Relaxed structures: SrPt2InSb

Films of SrPt2InSb were cut with (010) or (100) faces. Each has the bulk's composition, and bare surfaces. Indices refer to the conventional cell of the ordered crystal (P21/m). The in-plane lattice was held at the bulk's, and all atoms relaxed.

The (100) surface of SrPt2InSb (P21/m), 9.4 Å film, relaxed in r2SCAN:
20
Lattice="4.5634 0 0 0 10.7525 0 0 0 20.5667" pbc="T T F"
Sb 1.141 0.981 6.241
In 3.423 4.982 6.789
Sr 1.141 7.952 6.982
Pt 3.423 10.654 7.007
Pt 1.141 3.484 7.081
Pt 1.141 10.485 8.674
Sr 3.423 2.245 9.045
Pt 3.423 6.637 9.076
In 1.141 5.088 9.211
Sb 3.423 9.265 9.332
Sb 1.141 0.851 11.235
In 3.423 5.028 11.356
Pt 1.141 3.479 11.491
Sr 1.141 7.871 11.521
Pt 3.423 10.384 11.893
Pt 3.423 6.632 13.486
Sr 3.423 2.165 13.584
Pt 1.141 10.215 13.56
In 1.141 5.134 13.777
Sb 3.423 9.136 14.326

The (100) surface of SrPt2InSb (P21/m), 9.4 Å film, relaxed in PBEsol:
20
Lattice="4.5242 0 0 0 10.6785 0 0 0 20.5667" pbc="T T F"
Sb 1.131 0.977 6.227
In 3.393 4.94 6.833
Sr 1.131 7.905 7.036
Pt 3.393 10.574 7.013
Pt 1.131 3.447 7.096
Pt 1.131 10.453 8.674
Sr 3.393 2.241 9.055
Pt 3.393 6.61 9.082
In 1.131 5.051 9.221
Sb 3.393 9.223 9.353
Sb 1.131 0.823 11.214
In 3.393 4.996 11.346
Pt 1.131 3.437 11.484
Sr 1.131 7.806 11.512
Pt 3.393 10.272 11.893
Sr 3.393 2.142 13.531
Pt 3.393 6.599 13.471
Pt 1.131 10.151 13.554
In 1.131 5.107 13.734
Sb 3.393 9.069 14.34
